Relaxed structures: CdZn3SeTe3

In CdZn3SeTe3, every Zn atom was replaced by Be, Mg or Hg. Each began in the structure of CdZn3SeTe3, and the atoms and the lattice relaxed within its symmetry.

CdZn3SeTe3 (Pmm2), relaxed in RPBE (SIESTA):
{"group": "Pmm2", "cell": {"a": 4.492, "b": 8.94, "c": 6.35}, "sites": [["Cd", "1b", 0, 0.5, 0.5251], ["Se", "1d", 0.5, 0.5, 0.7749], ["Te", "1c", 0.5, 0, 0.7428], ["Te", "2g", 0, 0.2473, 0.2405], ["Zn", "1a", 0, 0, 0.4923], ["Zn", "2h", 0.5, 0.2562, 0.992]]}

CdHg3SeTe3 (Pmm2), relaxed in RPBE (SIESTA):
{"group": "Pmm2", "cell": {"a": 4.733, "b": 9.465, "c": 6.669}, "sites": [["Cd", "1b", 0, 0.5, 0.523], ["Hg", "1a", 0, 0, 0.4933], ["Hg", "2h", 0.5, 0.2608, 0.9924], ["Se", "1d", 0.5, 0.5, 0.7462], ["Te", "1c", 0.5, 0, 0.7513], ["Te", "2g", 0, 0.2568, 0.2507]]}
